Computed properties of VMoAg (I4mm)

VMoAg was derived from WMoAg (I4mm; itself made from W by substitution) by replacing W by V.

How was it computed?
The geometry is from PBE (GPAW, 500 eV cutoff) under symmetry constraints. Values from the machine-learned potential PET-OMAD-S follow a separate relaxation.

Computing times, on virtual CPUs of a shared server
Method | k-points | One run
PBE (GPAW) | 12×12×12 | 2.9 min on 2 CPUs
PET-OMAD-S | n/a | under 1 s on 1 CPU
One run is the wall time to compute the 3-atom cell from scratch, at fixed geometry with those k-points, plus any analysis of its bands, orbitals and charges, which differs between methods.

The density of states is a broadened average over interpolated bands, and can be 20% or more from the value at the Fermi level itself. The Fermi velocity is from interpolated bands, which at times puts it 10 to 20% too low.

Where are the atoms?
The crystal is tetragonal (I4mm). Its primitive cell in POSCAR format:
VMoAg
1.0
0 -3.1703 0
-3.1703 0 0
1.5852 -1.5852 -4.8186
Mo Ag V
1 1 1
Direct
0.6426 0.3574 0.7147
0.3362 0.6638 0.3276
0.0212 0.9788 0.9577

What does the calculation predict?
Formation energy (eV/atom): PBE gives 0.402, PET-OMAD-S gives 0.385
Volume per atom (Å³): PBE gives 16.14, PET-OMAD-S gives 15.38
Bulk modulus (GPa): PET-OMAD-S gives 161
Density of states at E_F (states/eV per atom): PBE gives 1.18
Mean Fermi velocity (10⁵ m/s): PBE gives 2.8

It has no band gap in PBE, and the states at the Fermi level are mainly V d and Mo d.

What is known of its stability?
At 0 K, PET-OMAD-S finds no imaginary vibration in a supercell of 24 atoms. In PBE it is unstable against its elements.